Relaxed structures: Ba3WO6

Films of Ba3WO6 with (010) faces were cut to different thicknesses. Each has the bulk's composition, and bare surfaces. Indices refer to the conventional cell of the ordered crystal (C2/m). The in-plane lattice was held at the bulk's, and all atoms relaxed.

Ba3WO6 (C2/m), relaxed in PBEsol:
{"group": "C2/m", "cell": {"a": 10.43, "b": 6.059, "c": 6.27, "beta": 123.28}, "sites": [["Ba", "2a", 0, 0, 0], ["Ba", "4i", 0.2433, 0, 0.7265], ["O", "4i", 0.2051, 0.5, 0.8048], ["O", "8j", 0.0611, 0.2757, 0.3535], ["W", "2d", 0, 0.5, 0.5]]}

The (010) surface of Ba3WO6 (C2/m), 6.1 Å film, relaxed in HSE06:
20
Lattice="8.7902 0.0293 0 -0.3733 6.2754 0 0 0 18.7478" pbc="T T F"
O 8.375 1.747 6.964
O 0.042 4.558 6.964
Ba 4.208 3.152 7.472
W -0.187 3.138 8.046
Ba 1.928 0.031 8.144
Ba 6.489 6.273 8.144
O 1.724 2.78 8.168
O 6.693 3.525 8.168
O 4.608 1.353 9.074
O 3.809 4.952 9.074
O 8.39 1.829 9.673
O 0.027 4.476 9.673
O 2.484 0.373 10.579
Ba 2.281 3.121 10.604
Ba 6.136 3.184 10.604
O 5.933 5.932 10.579
W 4.395 0.015 10.702
Ba 0 0 11.276
O 4.624 1.435 11.783
O 3.793 4.87 11.783

The (010) surface of Ba3WO6 (C2/m), 6.1 Å film, relaxed in PBEsol:
20
Lattice="8.7368 -0.0001 0 -0.392 6.2578 0 0 0 18.7478" pbc="T T F"
O 8.315 1.691 6.973
O 0.03 4.566 6.973
Ba 4.172 3.129 7.465
W -0.196 3.129 8.055
Ba 1.911 0.033 8.154
O 1.723 2.764 8.169
O 6.622 3.494 8.169
Ba 6.433 6.225 8.154
O 4.579 1.334 9.064
O 3.766 4.923 9.064
O 8.33 1.795 9.684
O 0.015 4.463 9.684
O 2.449 0.365 10.579
Ba 2.261 3.096 10.593
Ba 6.084 3.161 10.593
O 5.895 5.893 10.579
W 4.368 0 10.693
Ba 0 0 11.283
O 4.594 1.437 11.775
O 3.751 4.82 11.775

The (010) surface of Ba3WO6 (C2/m), 6.1 Å film, relaxed in r2SCAN:
20
Lattice="8.7951 0.0273 0 -0.375 6.3057 0 0 0 18.7478" pbc="T T F"
O 8.403 1.743 6.965
O 0.017 4.591 6.965
Ba 4.21 3.167 7.446
W -0.187 3.153 8.048
Ba 1.918 0.043 8.14
Ba 6.502 6.29 8.14
O 1.734 2.819 8.162
O 6.686 3.514 8.162
O 4.587 1.357 9.069
O 3.833 4.976 9.069
O 8.418 1.837 9.679
O 0.002 4.496 9.679
O 2.476 0.347 10.586
Ba 2.292 3.123 10.608
Ba 6.128 3.21 10.608
O 5.944 5.986 10.586
W 4.398 0.014 10.7
Ba 0 0 11.302
O 4.602 1.451 11.782
O 3.818 4.882 11.782

The (010) surface of Ba3WO6 (C2/m), 9.1 Å film, relaxed in HSE06:
30
Lattice="8.7902 0.0293 0 -0.3733 6.2754 0 0 0 21.7771" pbc="T T F"
O 8.255 1.761 6.614
O 0.162 4.544 6.614
W -0.187 3.138 7.692
Ba 4.208 3.152 7.946
Ba 6.929 0.028 8.001
O 1.694 2.667 7.966
O 6.722 3.637 7.966
Ba 1.488 6.277 8.001
O 8.32 1.807 9.239
O 0.097 4.497 9.239
O 4.836 1.297 9.489
O 3.581 5.008 9.489
Ba 0 0 10.889
W 4.395 0.015 10.889
O 2.58 0.607 10.889
Ba 6.674 3.063 10.889
Ba 1.743 3.242 10.889
O 5.837 5.698 10.889
O 4.836 1.297 12.289
O 3.581 5.008 12.289
O 8.32 1.807 12.538
O 0.097 4.497 12.538
Ba 6.929 0.028 13.776
O 1.694 2.667 13.811
Ba 4.208 3.152 13.831
O 6.722 3.637 13.811
Ba 1.488 6.277 13.776
W -0.187 3.138 14.085
O 8.255 1.761 15.163
O 0.162 4.544 15.163

The (010) surface of Ba3WO6 (C2/m), 9.1 Å film, relaxed in PBEsol:
30
Lattice="8.7368 -0.0001 0 -0.392 6.2578 0 0 0 21.7771" pbc="T T F"
O 8.177 1.707 6.64
O 0.168 4.55 6.64
W -0.196 3.129 7.716
Ba 4.172 3.129 7.949
Ba 6.876 0.006 8.043
O 1.685 2.644 8.003
O 6.66 3.614 8.003
Ba 1.469 6.252 8.043
O 8.252 1.778 9.27
O 0.093 4.48 9.27
O 4.815 1.285 9.482
O 3.53 4.973 9.482
Ba 0 0 10.889
W 4.368 0 10.889
O 2.547 0.602 10.889
Ba 6.622 3.038 10.889
Ba 1.723 3.22 10.889
O 5.798 5.656 10.889
O 4.815 1.285 12.295
O 3.53 4.973 12.295
O 8.252 1.778 12.507
O 0.093 4.48 12.507
Ba 6.876 0.006 13.734
Ba 1.469 6.252 13.734
O 1.685 2.644 13.774
Ba 4.172 3.129 13.828
O 6.66 3.614 13.774
W -0.196 3.129 14.062
O 8.177 1.707 15.137
O 0.168 4.55 15.137

The (010) surface of Ba3WO6 (C2/m), 9.1 Å film, relaxed in r2SCAN:
30
Lattice="8.7951 0.0273 0 -0.375 6.3057 0 0 0 21.7771" pbc="T T F"
O 8.275 1.757 6.612
O 0.145 4.576 6.612
W -0.187 3.153 7.69
Ba 4.21 3.167 7.916
Ba 1.865 0.008 8.007
O 1.7 2.694 7.971
O 6.72 3.639 7.971
Ba 6.555 6.326 8.007
O 8.33 1.819 9.243
O 0.09 4.514 9.243
O 4.827 1.305 9.482
O 3.593 5.028 9.482
Ba 0 0 10.889
W 4.398 0.014 10.889
O 2.57 0.595 10.889
Ba 6.666 3.083 10.889
Ba 1.754 3.25 10.889
O 5.85 5.739 10.889
O 4.827 1.305 12.295
O 3.593 5.028 12.295
O 8.33 1.819 12.534
O 0.09 4.514 12.534
Ba 1.865 0.008 13.77
O 1.7 2.694 13.806
O 6.72 3.639 13.806
Ba 6.555 6.326 13.77
Ba 4.21 3.167 13.861
W -0.187 3.153 14.088
O 8.275 1.757 15.166
O 0.145 4.576 15.166

The (010) surface of Ba3WO6 (C2/m), 12.1 Å film, relaxed in HSE06:
40
Lattice="8.7902 0.0293 0 -0.3733 6.2754 0 0 0 24.8064" pbc="T T F"
O 8.352 1.749 6.699
O 0.065 4.556 6.699
Ba 4.208 3.152 7.6
W -0.187 3.138 7.767
O 1.704 2.782 8.025
O 6.713 3.522 8.025
Ba 1.83 0.071 8.076
Ba 6.587 6.234 8.076
O 4.791 1.297 9.141
O 3.626 5.007 9.141
O 8.418 1.782 9.382
O -0.001 4.523 9.382
W 4.395 0.015 10.619
O 2.554 0.602 10.575
Ba 6.553 3.04 10.613
Ba 1.864 3.265 10.613
O 5.863 5.702 10.575
Ba 0 0 11.229
O 4.863 1.316 11.885
O 3.554 4.989 11.885
O 8.136 1.866 12.921
O 0.281 4.439 12.921
Ba 4.208 3.152 13.577
Ba 6.446 0.142 14.193
O 1.655 2.55 14.232
W -0.187 3.138 14.187
O 6.762 3.755 14.232
Ba 1.971 6.163 14.193
O 4.581 1.4 15.425
O 3.836 4.905 15.425
O 8.208 1.884 15.665
O 0.209 4.42 15.665
Ba 2.378 3.081 16.731
Ba 6.038 3.223 16.731
O 2.504 0.37 16.782
O 5.913 5.935 16.782
W 4.395 0.015 17.039
Ba 0 0 17.206
O 4.647 1.433 18.108
O 3.77 4.872 18.108

The (010) surface of Ba3WO6 (C2/m), 12.1 Å film, relaxed in PBEsol:
40
Lattice="8.7368 -0.0001 0 -0.392 6.2578 0 0 0 24.8064" pbc="T T F"
O 8.289 1.692 6.743
O 0.056 4.566 6.743
Ba 4.172 3.129 7.65
W -0.196 3.129 7.809
Ba 1.812 0.074 8.126
O 1.697 2.767 8.076
O 6.648 3.491 8.076
Ba 6.533 6.184 8.126
O 4.781 1.282 9.177
O 3.563 4.975 9.177
O 8.36 1.741 9.426
O -0.015 4.517 9.426
W 4.368 0 10.648
O 2.527 0.624 10.61
O 5.818 5.634 10.61
Ba 6.519 3.004 10.661
Ba 1.825 3.254 10.661
Ba 0 0 11.256
O 4.873 1.288 11.933
O 3.472 4.97 11.933
O 8.036 1.841 12.874
O 0.308 4.417 12.874
Ba 4.172 3.129 13.55
Ba 6.39 0.125 14.145
Ba 1.955 6.133 14.145
O 1.645 2.505 14.196
W -0.196 3.129 14.158
O 6.699 3.753 14.196
O 4.549 1.388 15.38
O 3.795 4.87 15.38
O 8.128 1.846 15.629
O 0.217 4.411 15.629
O 2.475 0.362 16.73
Ba 2.361 3.055 16.68
Ba 5.984 3.203 16.68
O 5.869 5.896 16.73
W 4.368 0 16.997
Ba 0 0 17.156
O 4.62 1.437 18.064
O 3.724 4.821 18.064

The (010) surface of Ba3WO6 (C2/m), 12.1 Å film, relaxed in r2SCAN:
40
Lattice="8.7951 0.0273 0 -0.375 6.3057 0 0 0 24.8064" pbc="T T F"
O 8.373 1.747 6.705
O 0.047 4.587 6.705
Ba 4.21 3.167 7.604
W -0.187 3.153 7.774
O 1.709 2.81 8.038
O 6.711 3.524 8.038
Ba 1.827 0.08 8.083
Ba 6.593 6.253 8.083
O 4.789 1.303 9.159
O 3.631 5.03 9.159
O 8.43 1.787 9.393
O -0.01 4.546 9.393
W 4.398 0.014 10.633
O 2.55 0.611 10.599
O 5.87 5.722 10.599
Ba 6.566 3.057 10.653
Ba 1.854 3.276 10.653
Ba 0 0 11.239
O 4.88 1.309 11.916
O 3.54 5.024 11.916
O 8.125 1.884 12.89
O 0.295 4.449 12.89
Ba 4.21 3.167 13.567
Ba 6.439 0.137 14.154
O 1.66 2.555 14.207
W -0.187 3.153 14.173
O 6.76 3.778 14.207
Ba 1.981 6.196 14.154
O 4.575 1.407 15.414
O 3.845 4.926 15.414
O 8.216 1.891 15.647
O 0.204 4.442 15.647
Ba 2.383 3.087 16.723
Ba 6.037 3.246 16.723
O 2.501 0.357 16.769
O 5.919 5.976 16.769
W 4.398 0.014 17.032
Ba 0 0 17.202
O 4.632 1.447 18.102
O 3.788 4.886 18.102
